Relaxed structures: InAl5As6

Shear strain was applied to InAl5As6 between [1-100] and [11-20]. The strain is the decrease of the right angle between them, in hundredths of a radian. Indices refer to the conventional cell of the ordered crystal (P3m1). On the cubic axes of the simpler crystal in which Al and In aren't told apart, [11-20] is of the type <110> and [1-100] is of the type <211>. Only the atoms relaxed in the strained cells.

InAl5As6 (P3m1), relaxed in PBEsol (VASP):
{"group": "P3m1", "cell": {"a": 4.064, "c": 19.92}, "sites": [["Al", "1a", 0, 0, 0.5032], ["Al", "1a", 0, 0, 0.994], ["Al", "1b", "1/3", "2/3", 0.6668], ["Al", "1c", "2/3", "1/3", 0.3398], ["Al", "1c", "2/3", "1/3", 0.8303], ["As", "1a", 0, 0, 0.3796], ["As", "1a", 0, 0, 0.8704], ["As", "1b", "1/3", "2/3", 0.0335], ["As", "1b", "1/3", "2/3", 0.5432], ["As", "1c", "2/3", "1/3", 0.2171], ["As", "1c", "2/3", "1/3", 0.7068], ["In", "1b", "1/3", "2/3", 0.1653]]}

InAl5As6 (P3m1), relaxed in AM05 (SIESTA):
{"group": "P3m1", "cell": {"a": 4.087, "c": 20.037}, "sites": [["Al", "1a", 0, 0, 0.5031], ["Al", "1a", 0, 0, 0.994], ["Al", "1b", "1/3", "2/3", 0.6667], ["Al", "1c", "2/3", "1/3", 0.3398], ["Al", "1c", "2/3", "1/3", 0.8303], ["As", "1a", 0, 0, 0.3796], ["As", "1a", 0, 0, 0.8704], ["As", "1b", "1/3", "2/3", 0.0334], ["As", "1b", "1/3", "2/3", 0.5432], ["As", "1c", "2/3", "1/3", 0.2173], ["As", "1c", "2/3", "1/3", 0.7068], ["In", "1b", "1/3", "2/3", 0.1654]]}

InAl5As6 (P3m1), +1.2% shear strain between [1-100] and [11-20], relaxed in PBEsol (VASP):
12
Lattice="3.532 2.0533 0 -3.5076 2.011 0 0 0 19.9196" pbc="T T T"
As -1.161 2.033 0.668
In -1.161 2.016 3.294
As 1.186 2.042 4.325
Al 1.186 2.033 6.768
As 0 0.002 7.561
Al 0.024 4.06 10.023
As -1.161 2.029 10.821
Al -1.161 2.022 13.282
As 1.185 2.044 14.079
Al 1.185 2.037 16.54
As 0 0.006 17.338
Al 3.532 2.053 19.801

InAl5As6 (P3m1), +1.2% shear strain between [1-100] and [11-20], relaxed in AM05 (SIESTA):
12
Lattice="3.5521 2.065 0 -3.5276 2.0225 0 0 0 20.0368" pbc="T T T"
As -1.168 2.044 0.67
In -1.168 2.028 3.315
As 1.192 2.053 4.353
Al 1.192 2.045 6.809
As 0 0.002 7.606
Al 0.025 4.083 10.081
As -1.168 2.04 10.884
Al -1.168 2.033 13.359
As 1.192 2.055 14.161
Al 1.192 2.048 16.636
As 0 0.005 17.439
Al 0.025 4.087 19.916

InAl5As6 (P3m1), +2.4% shear strain between [1-100] and [11-20], relaxed in PBEsol (VASP):
12
Lattice="3.5441 2.0744 0 -3.4954 1.9899 0 0 0 19.9196" pbc="T T T"
As -1.149 2.033 0.668
In -1.149 2 3.294
As 1.197 2.051 4.325
Al 1.198 2.034 6.768
As 0 0.004 7.561
Al 0.049 4.055 10.022
As -1.149 2.025 10.821
Al -1.149 2.011 13.282
As 1.198 2.056 14.079
Al 1.198 2.041 16.54
As 0 0.011 17.338
Al 0.049 4.064 19.801

InAl5As6 (P3m1), +2.4% shear strain between [1-100] and [11-20], relaxed in AM05 (SIESTA):
12
Lattice="3.5644 2.0862 0 -3.5153 2.0012 0 0 0 20.0368" pbc="T T T"
As -1.156 2.044 0.67
In -1.156 2.013 3.315
As 1.204 2.064 4.353
Al 1.205 2.046 6.809
As 0 0.004 7.606
Al 0.049 4.078 10.081
As -1.155 2.036 10.885
Al -1.155 2.022 13.359
As 1.204 2.067 14.161
Al 1.205 2.053 16.636
As 0 0.011 17.439
Al 0.049 4.086 19.916

InAl5As6 (P3m1), +3.6% shear strain between [1-100] and [11-20], relaxed in PBEsol (VASP):
12
Lattice="3.5563 2.0955 0 -3.4832 1.9688 0 0 0 19.9196" pbc="T T T"
As -1.138 2.034 0.668
In -1.136 1.984 3.294
As 1.21 2.06 4.325
Al 1.211 2.035 6.768
As 0 0.006 7.561
Al 0.074 4.051 10.022
As -1.137 2.022 10.821
Al -1.137 2.001 13.282
As 1.209 2.067 14.079
Al 1.21 2.046 16.54
As -0.001 0.017 17.338
Al 0.073 4.063 19.801

InAl5As6 (P3m1), +3.6% shear strain between [1-100] and [11-20], relaxed in AM05 (SIESTA):
12
Lattice="3.5766 2.1074 0 -3.503 1.98 0 0 0 20.0368" pbc="T T T"
As -1.144 2.044 0.67
In -1.143 1.997 3.314
As 1.216 2.073 4.353
Al 1.218 2.047 6.809
As 0 0.006 7.606
Al 0.074 4.074 10.081
As -1.143 2.033 10.885
Al -1.143 2.012 13.359
As 1.216 2.078 14.161
Al 1.217 2.058 16.636
As -0.001 0.016 17.439
Al 0.074 4.086 19.916
